Crystal record: HfRu4Zn2Ge (P4/mmm)

The starting structure is a calculated one from the Open Quantum Materials Database.

Our DFT code relaxed the cell in r2SCAN, with our DFT code's soft PAW datasets, plane waves to 500 eV, Gaussian smearing of 0.1 eV. A copy was also relaxed with the hybrid HSE06 (our DFT code) and PBEsol (our DFT code).

Computing times, on virtual CPUs of a shared AMD EPYC server
Method | k-points | One run
r2SCAN (our DFT code) | 8×8×6 | 61 s on 1 CPU
PBEsol (our DFT code) | 8×8×6 | 45 s on 1 CPU
r2SCAN-L (VASP) | 8×8×6 | not given
rSCAN (VASP) | 8×8×6 | not given
HSE06 (our DFT code) | 7×7×5 | 51 s on 4 CPUs
HSEsol (our DFT code) | 7×7×5 | 49 s on 4 CPUs
PBEsol+DMFT (w2dynamics) | 10×10×6 | not given
One run is the wall time to compute the 8-atom cell from scratch, at fixed geometry with those k-points, plus any analysis of its bands, orbitals and charges, which differs between methods. DMFT's k-points and times are for primitive cells, which can have fewer atoms, and one run covers its bands and all the iterations of its loop.

The resistivity is only the part that phonons cause in a perfect, ordered crystal, by the Boltzmann equation with harmonic phonons and no thermal expansion. In tests, half of 74 compounds measured 1.1 to 2 times r2SCAN's value, or 1.2 to 2.1 times PBEsol's, in part from their defects. A quarter measured more, carbides often several times as much, and a few about a third less than was computed. Spin-orbit coupling is left out, and can matter with Hf: in tests with Ta, W, Re, Ir and Pt, leaving it out put the resistivity 4 to 36% low. The mean over directions is the inverse of the mean conductivity, and is near a polycrystal's value. HSE06 tends to make a metal's bands too wide and its moments too large, so a GGA is often nearer to measurement.

The crystal is tetragonal (P4/mmm). Its primitive cell in POSCAR format:
HfRu4Zn2Ge
1.0
4.3006 0 0
0 4.3006 0
0 0 6.1553
Zn Ge Ru Hf
2 1 4 1
Direct
0 0 0.5
0.5 0.5 0
0.5 0.5 0.5
0 0.5 0.2683
0 0.5 0.7317
0.5 0 0.2683
0.5 0 0.7317
0 0 0

Method | Formation energy (eV/atom) | Volume per atom (Å³) | Resistivity from phonons at 300 K (mean over directions), in μΩ cm | Bulk modulus (GPa)
r2SCAN | −0.315 | 14.23 | 22.3 | n/a
HSE06 | −0.394 | 14.19 | n/a | n/a
PBEsol | −0.280 | 14.04 | 21.2 | 220

It has no band gap in r2SCAN, and the states at the Fermi level are mainly Ru d. It has none in HSE06 or HSEsol either. Dynamical mean-field theory (PBEsol+DMFT in w2dynamics; U = 4.7 eV and J = 0.62 eV on Ru d) describes the paramagnet at 600 K. Such results depend on U and J. The paramagnet is a Fermi liquid. It has a mass enhancement of 1.2 and no large unscreened d moment.

At 0 K, r2SCAN finds no imaginary vibration in a supercell of 144 atoms.